Relaxed structures: ZrSiC2

The Si and Zr atoms of ZrSiC2 were arranged in different patterns on the sites that they share. All patterns used one cell of 16 atoms with 8 of these sites, and the atoms and the lattice relaxed.

ZrSiC2 (P3m1), P3m1 order with 38% unlike pairs, relaxed in PBE (ABINIT):
{"group": "P3m1", "cell": {"a": 3.345, "c": 22.226}, "sites": [["C", "1a", 0, 0, 0.1211], ["C", "1a", 0, 0, 0.6205], ["C", "1b", "1/3", "2/3", 0.0131], ["C", "1b", "1/3", "2/3", 0.2612], ["C", "1b", "1/3", "2/3", 0.5089], ["C", "1b", "1/3", "2/3", 0.7316], ["C", "1c", "2/3", "1/3", 0.3692], ["C", "1c", "2/3", "1/3", 0.8717], ["Si", "1a", 0, 0, 0.0373], ["Si", "1a", 0, 0, 0.5336], ["Si", "1b", "1/3", "2/3", 0.6461], ["Si", "1c", "2/3", "1/3", 0.2856], ["Zr", "1b", "1/3", "2/3", 0.1591], ["Zr", "1b", "1/3", "2/3", 0.4069], ["Zr", "1b", "1/3", "2/3", 0.9105], ["Zr", "1c", "2/3", "1/3", 0.7716]]}
